Relaxed structures: Li3PO4

In Li3PO4, one O atom in 16 (site 3 of 3) was replaced by N or Br. All runs used one cell of 32 atoms, in which the atoms and the lattice relaxed.

Li3PO4 (Pmn21), relaxed in HSE06 (VASP):
{"group": "Pmn2_1", "cell": {"a": 6.086, "b": 5.22, "c": 4.842}, "sites": [["Li", "2a", 0, 0.1566, 0.4904], ["Li", "4b", 0.2473, 0.327, 0.9911], ["O", "2a", 0, 0.1045, 0.8974], ["O", "2a", 0, 0.8195, 0.3162], ["O", "4b", 0.2074, 0.6868, 0.8931], ["P", "2a", 0, 0.8249, 0.9987]]}

Li3PO4 (Pmn21), relaxed in optPBE-vdW (VASP):
{"group": "Pmn2_1", "cell": {"a": 6.135, "b": 5.265, "c": 4.888}, "sites": [["Li", "2a", 0, 0.1574, 0.4904], ["Li", "4b", 0.2472, 0.3272, 0.9913], ["O", "2a", 0, 0.106, 0.8969], ["O", "2a", 0, 0.8194, 0.3175], ["O", "4b", 0.2087, 0.686, 0.8925], ["P", "2a", 0, 0.8249, 0.9987]]}

N substituting for O (site 3 of 3) in Li3PO4 (Pmn21), 1 in 16, spin-polarized, relaxed in HSE06 (VASP):
32
Lattice="0 4.9243 -5.2411 0 4.876 5.196 6.0802 4.9001 -0.0226" pbc="T T T"
P 3.04 7.355 -4.342
O 1.776 7.858 -3.617
O 4.305 7.858 -3.617
Li 1.489 4.99 -3.546
Li 4.582 9.772 -3.491
O 1.277 5.427 -1.663
O 4.803 5.427 -1.663
Li 1.542 7.396 -1.726
Li 4.539 7.396 -1.726
O 4.843 10.336 -1.659
O 0.015 3.372 -0.962
O 6.065 13.172 -1.007
P 0.026 4.91 -0.928
Li 3.04 4.892 -0.875
Li 3.04 9.893 -0.881
O 3.04 7.961 -0.592
O 0.046 5.4 0.534
O 6.035 5.4 0.534
Li -0.001 2.488 0.79
Li 0.001 7.388 0.768
N 3.04 5.814 0.911
P 3.04 7.432 0.857
O 3.04 10.694 0.889
O 1.764 7.914 1.577
O 4.316 7.914 1.577
Li 4.591 9.866 1.65
Li 1.498 4.847 1.75
Li 1.533 7.357 3.456
Li 4.547 7.357 3.456
O 1.237 5.411 3.582
P 6.054 9.786 4.268
O 3.04 7.788 4.633

N substituting for O (site 3 of 3) in Li3PO4 (Pmn21), 1 in 16, spin-polarized, relaxed in PBEsol (VASP):
32
Lattice="0 4.9276 -5.2532 0 4.8754 5.2043 6.086 4.9015 -0.0244" pbc="T T T"
P 3.043 7.358 -4.355
Li 1.488 4.997 -3.557
O 1.766 7.864 -3.621
O 4.32 7.864 -3.621
Li 4.58 9.781 -3.502
O 1.291 5.432 -1.675
O 4.795 5.432 -1.675
Li 1.545 7.397 -1.731
Li 4.541 7.397 -1.731
O 4.839 10.344 -1.667
O 0.016 3.358 -0.964
O 6.07 13.161 -1.012
P 0.029 4.911 -0.93
Li 3.043 4.895 -0.875
Li 3.043 9.899 -0.894
O 3.043 7.971 -0.608
O 0.052 5.406 0.545
O 6.034 5.406 0.545
Li 0 2.49 0.794
Li 0 7.391 0.769
N 3.043 5.808 0.913
P 3.043 7.424 0.852
O 3.043 10.682 0.883
O 1.756 7.92 1.582
O 4.33 7.92 1.582
Li 4.598 9.873 1.647
Li 1.506 4.853 1.751
Li 1.538 7.356 3.458
Li 4.548 7.356 3.458
O 1.247 5.416 3.586
P 6.057 9.786 4.274
O 3.043 7.793 4.628

N substituting for O (site 3 of 3) in Li3PO4 (Pmn21), 1 in 16, spin-polarized, relaxed in r2SCAN (VASP):
32
Lattice="0 4.903 -5.2282 0 4.8548 5.183 6.0649 4.8789 -0.0226" pbc="T T T"
P 3.032 7.32 -4.333
O 1.765 7.825 -3.606
O 4.299 7.825 -3.606
Li 1.481 4.97 -3.539
Li 4.565 9.731 -3.477
O 1.281 5.407 -1.663
O 4.784 5.407 -1.663
Li 1.537 7.367 -1.724
Li 4.528 7.367 -1.724
O 4.827 10.294 -1.654
O 0.017 3.347 -0.958
O 6.048 13.104 -1.003
P 0.029 4.888 -0.923
Li 3.032 4.867 -0.883
Li 3.032 9.856 -0.889
O 3.032 7.931 -0.601
O 0.052 5.378 0.542
O 6.013 5.378 0.542
Li 0.003 7.359 0.775
Li 6.062 7.359 0.775
N 3.032 5.781 0.908
P 3.032 7.398 0.851
O 3.032 10.635 0.885
O 1.754 7.885 1.574
O 4.311 7.885 1.574
Li 4.584 9.825 1.644
Li 1.5 4.828 1.751
Li 1.53 7.323 3.446
Li 4.535 7.323 3.446
O 1.238 5.391 3.574
P 6.036 9.743 4.26
O 3.032 7.754 4.612

N substituting for O (site 3 of 3) in Li3PO4 (Pmn21), 1 in 16, spin-polarized, relaxed in optPBE-vdW (VASP):
32
Lattice="0 4.9695 -5.289 0 4.9199 5.2427 6.1272 4.9447 -0.0232" pbc="T T T"
P 3.064 7.422 -4.382
Li 1.5 5.036 -3.579
O 1.781 7.933 -3.646
O 4.346 7.933 -3.646
Li 4.613 9.866 -3.525
O 1.295 5.48 -1.684
O 4.832 5.479 -1.684
Li 1.555 7.462 -1.744
Li 4.573 7.462 -1.744
O 4.873 10.433 -1.678
O 0.015 3.394 -0.972
O 6.112 13.284 -1.018
Li 3.064 4.941 -0.878
P 0.027 4.954 -0.938
Li 3.064 9.981 -0.893
O 3.064 8.034 -0.605
O 0.047 5.452 0.545
O 6.08 5.452 0.545
Li 0 2.511 0.8
Li 0 7.456 0.776
N 3.064 5.862 0.922
P 3.064 7.487 0.863
O 3.064 10.785 0.896
O 1.77 7.987 1.596
O 4.357 7.987 1.596
Li 4.627 9.956 1.664
Li 1.514 4.897 1.764
Li 1.547 7.422 3.486
Li 4.58 7.422 3.486
O 1.255 5.464 3.611
P 6.1 9.874 4.305
O 3.064 7.863 4.668

Br substituting for O (site 3 of 3) in Li3PO4 (Pmn21), 1 in 16, spin-polarized, relaxed in HSE06 (VASP):
32
Lattice="0 5.2419 -5.312 0 5.0194 5.0959 6.2448 5.1307 -0.1081" pbc="T T T"
O 6.199 10.858 -4.795
P 3.122 7.683 -4.492
O 1.819 8.113 -3.765
O 4.426 8.113 -3.765
Li 1.58 5.416 -3.629
Li 5.14 9.955 -3.488
Li 1.596 7.784 -1.845
Li 4.649 7.784 -1.845
O 5.177 10.934 -1.814
O 1.419 5.71 -1.613
O 4.826 5.71 -1.613
Li 3.122 10.541 -1.251
O 6.189 13.901 -1.296
O 0.056 3.64 -1.08
Li 3.122 4.956 -1.001
P 0.116 5.186 -0.959
O 3.122 8.665 -0.906
O 0.046 5.617 0.517
Li 0.035 7.663 0.549
Li 6.21 7.663 0.549
P 3.122 8.108 0.544
O 3.122 11.167 0.599
O 1.841 8.5 1.333
O 4.404 8.5 1.333
Br 3.122 5.636 1.396
Li 4.665 10.436 1.467
Li 1.105 4.713 1.824
Li 1.56 7.637 3.22
Li 4.684 7.637 3.22
O 1.068 5.692 3.498
P 6.129 10.205 4.137
O 3.122 7.982 4.46

Br substituting for O (site 3 of 3) in Li3PO4 (Pmn21), 1 in 16, spin-polarized, relaxed in PBEsol (VASP):
32
Lattice="0 5.2343 -5.3056 0 5.0239 5.1014 6.235 5.1291 -0.1021" pbc="T T T"
O 6.191 10.858 -4.768
P 3.118 7.678 -4.486
O 1.801 8.11 -3.752
O 4.434 8.11 -3.752
Li 1.578 5.412 -3.618
Li 5.141 9.937 -3.466
Li 1.595 7.771 -1.829
Li 4.64 7.771 -1.829
O 5.144 10.942 -1.804
O 1.419 5.719 -1.617
O 4.816 5.719 -1.617
O 6.188 13.887 -1.281
Li 3.118 10.548 -1.244
O 0.047 3.629 -1.077
Li 3.118 4.944 -1.017
P 0.107 5.189 -0.951
O 3.118 8.664 -0.906
O 0.044 5.623 0.538
Li 0.046 7.662 0.564
Li 6.189 7.662 0.564
P 3.118 8.088 0.557
O 3.118 11.153 0.612
Br 3.118 5.621 1.369
O 1.823 8.497 1.359
O 4.412 8.497 1.359
Li 4.657 10.436 1.483
Li 1.094 4.702 1.84
Li 1.555 7.643 3.223
Li 4.68 7.643 3.223
O 1.091 5.707 3.502
P 6.128 10.212 4.151
O 3.118 7.989 4.45

Br substituting for O (site 3 of 3) in Li3PO4 (Pmn21), 1 in 16, spin-polarized, relaxed in r2SCAN (VASP):
32
Lattice="0 5.2225 -5.2822 0 5.0136 5.0798 6.2262 5.1181 -0.1012" pbc="T T T"
O 6.177 10.821 -4.742
P 3.113 7.646 -4.468
O 1.805 8.079 -3.742
O 4.421 8.079 -3.742
Li 1.567 5.394 -3.599
Li 5.129 9.913 -3.436
Li 1.594 7.748 -1.826
Li 4.632 7.748 -1.826
O 5.152 10.93 -1.783
O 1.418 5.7 -1.601
O 4.808 5.7 -1.601
Li 3.113 10.544 -1.252
O 6.184 13.866 -1.283
O 0.042 3.63 -1.08
Li 3.113 4.929 -0.998
P 0.111 5.178 -0.942
O 3.113 8.663 -0.911
O 0.049 5.598 0.54
P 3.113 8.096 0.54
Li 0.038 7.646 0.565
Li 6.188 7.646 0.565
O 3.113 11.122 0.614
O 1.828 8.483 1.337
O 4.398 8.483 1.337
Br 3.113 5.611 1.38
Li 4.659 10.407 1.481
Li 1.097 4.69 1.847
Li 1.552 7.636 3.204
Li 4.675 7.636 3.204
O 1.074 5.708 3.499
P 6.115 10.192 4.138
O 3.113 7.957 4.433

Br substituting for O (site 3 of 3) in Li3PO4 (Pmn21), 1 in 16, spin-polarized, relaxed in optPBE-vdW (VASP):
32
Lattice="0 5.282 -5.3381 0 5.0868 5.1495 6.2864 5.1844 -0.0943" pbc="T T T"
O 6.245 10.967 -4.796
P 3.143 7.747 -4.507
O 1.818 8.182 -3.769
O 4.468 8.182 -3.769
Li 1.589 5.465 -3.636
Li 5.182 10.043 -3.483
Li 1.608 7.853 -1.833
Li 4.678 7.853 -1.833
O 5.195 11.056 -1.805
O 1.431 5.777 -1.62
O 4.856 5.777 -1.62
O 6.24 14.045 -1.265
Li 3.143 10.652 -1.231
O 0.047 3.676 -1.077
Li 3.143 4.99 -1.023
P 0.109 5.245 -0.953
O 3.143 8.752 -0.891
O 0.041 5.685 0.542
Li 0.044 7.747 0.586
Li 6.243 7.747 0.586
P 3.143 8.186 0.586
O 3.143 11.278 0.638
Br 3.143 5.666 1.376
O 1.839 8.596 1.392
O 4.447 8.596 1.392
Li 4.698 10.552 1.514
Li 1.104 4.761 1.855
Li 1.562 7.737 3.269
Li 4.724 7.737 3.269
O 1.091 5.774 3.533
P 6.177 10.332 4.197
O 3.143 8.077 4.502
